Crystal record: Cd2PbO4 (Fd-3m)

Cd2PbO4 was modelled from Cd2SnO4 (Fd-3m) by replacing Sn by Pb.

LDA: plane-wave DFT (VASP), gave the structure
r2SCAN0: hybrid DFT (VASP), at the LDA geometry
PET-OMAD-S: machine-learned potential, relaxed for itself
r2SCAN: meta-GGA DFT (VASP), relaxed for itself

Computing times, on virtual CPUs of a shared server
Method | k-points | Work | Runs | Total CPU time
LDA (VASP) | 5×5×5 | 6 cells of 14 atoms, relaxed, some with phonons, elastic constants and permittivity | 92 | 5.2 h
r2SCAN (VASP) | 5×5×5 | 6 cells of 14 atoms, relaxed, with phonons | 54 | 9.1 h
r2SCAN0 (VASP) | 3×3×3 | 6 cells of 14 atoms, fixed geometry | 6 | 5.2 h
PET-OMAD-S | n/a | 6 cells of 14 atoms, relaxed, some with phonons and elastic constants | 69 | 0.7 min
This crystal was computed as one of a series. A total includes any relaxation, mostly from another method's geometry, and further runs for band edges, spin states, other properties or references, whose cells and meshes can differ.

Spin-orbit coupling is left out of the properties listed below, though the crystal holds Pb.

Band gap (eV): LDA gives 0.00, r2SCAN0 gives 1.66, r2SCAN gives 0.00
Formation energy (eV/atom): LDA gives −1.214
Volume per atom (Å³): LDA gives 14.20, PET-OMAD-S gives 14.60, r2SCAN gives 14.76
Bulk modulus (GPa): LDA gives 142
Shear modulus (GPa): LDA gives 29
Debye temperature from elasticity (K): LDA gives 259

It has no band gap in LDA.

A sample of this composition has been made, with a cell that fits Pbam (Keester et al., 1970).

At 0 K, LDA finds no imaginary vibration at the zone centre, though PET-OMAD-S finds it unstable, with imaginary vibration at the zone centre (down to 27i cm⁻¹).

The crystal is cubic (Fd-3m). Its primitive cell in POSCAR format:
Cd2PbO4
1.0
0 4.632 4.632
4.632 0 4.632
4.632 4.632 0
O Cd Pb
8 4 2
Direct
0.8901 0.37 0.37
0.37 0.8901 0.37
0.37 0.37 0.8901
0.37 0.37 0.37
0.3599 0.88 0.88
0.88 0.3599 0.88
0.88 0.88 0.3599
0.88 0.88 0.88
0.625 0.125 0.125
0.125 0.625 0.125
0.125 0.125 0.625
0.125 0.125 0.125
0.5 0.5 0.5
0.75 0.75 0.75

Cd has 6 O at 2.27 Å; Pb has 4 O at 2.09 Å.